Trigonal La4Y2O9 from first principles

The starting structure is that of La2O3 (P-3m1), with 1/3 of the La replaced by Y in one ordered arrangement.

The geometry is from HSE06 (our DFT code, 420 eV cutoff) under symmetry constraints. Values from r2SCAN (our DFT code) follow a separate relaxation.

Computing times, on virtual CPUs of a shared Intel Xeon server
Method | k-points | One run
HSE06 (our DFT code) | 8×8×2 | 82 s on 4 CPUs
HSE06 (VASP) | 4×4×1 | not given
r2SCAN (our DFT code) | 8×8×2 | 67 s on 1 CPU
r2SCAN+D3(BJ)-ATM (our DFT code) | 8×8×2 | 49 s on 1 CPU
DD-RSH-CAM (our DFT code) | 4×4×1 | 96 s on 1 CPU
HSE06+BSE (VASP) | 7×7×1 | not given
One run is the wall time to compute the 15-atom cell from scratch, at fixed geometry with those k-points, plus any analysis of its bands, orbitals and charges, which differs between methods. One run of DD-RSH-CAM (our DFT code) leaves out the run for its permittivity. Semilocal runs correct the energies, forces and stresses of HSE06 (VASP) for a coarse k-mesh, and a single run's time leaves them out. The time of a method with +BSE in its name includes its semilocal bands and screening, but not the run whose gap it borrows.

For the thermal conductivity, force constants were fitted to randomly displaced supercells, with k-meshes of their own, for the phonons' Boltzmann equation with three-phonon, four-phonon and isotope scattering. The crystal is perfect, ordered and at its 0 K volume, and conduction and scattering by electrons are left out. With r2SCAN or PBEsol, half of about 90 measured crystals came within a fifth and nine in ten within a factor of 2, not counting the softest and most anharmonic, for which no value is given. Heat that tunnels between modes is added, by Wigner's formula. Where vibrations are sensitive to thermal motion, as here, PBEsol has typically come out a sixth too low. A random alloy can conduct several times less than an ordered one, and tens of times less if its masses differ widely.

The crystal is trigonal, P-3m1 (No. 164), with a = 3.834 Å, c = 18.128 Å. Its sites are O 2d (1/3, 2/3, 0.2233), 2d (2/3, 1/3, 0.1242), 2c (0, 0, 0.3460), 1a (0, 0, 0), 2d (2/3, 1/3, 0.4532); Y 2d (1/3, 2/3, 0.4237); La 2d (1/3, 2/3, 0.0860), 2d (2/3, 1/3, 0.2615).

Property | HSE06 | r2SCAN
Band gap (eV) | 5.41 | 4.34
Formation energy (eV/atom) | −3.539 | −3.706
Volume per atom (Å³) | 15.38 | 15.48
Mean lattice thermal conductivity at 300 K (W/(m K)) | n/a | 2.45

In HSE06 the gap is direct. LMBJ in the program VASP has no result, as it failed a test of convergence. Excitons were added by the Bethe-Salpeter equation (HSE06+BSE, in VASP), on PBEsol bands moved rigidly to the gap of HSE06. The equation's k-mesh and limited bands can put its refractive index 5% off, or 10% near the absorption edge. HSE06's gap is often 1 to 3 eV too narrow in a wide-gap crystal, and about 1 eV in a thin film, which puts the excitons too low by as much, and an index up to 15% too high. In HSE06+BSE, the mean refractive index at 589 nm is 2.16.

At 0 K, PBEsol in our DFT code finds no imaginary vibration at the zone centre.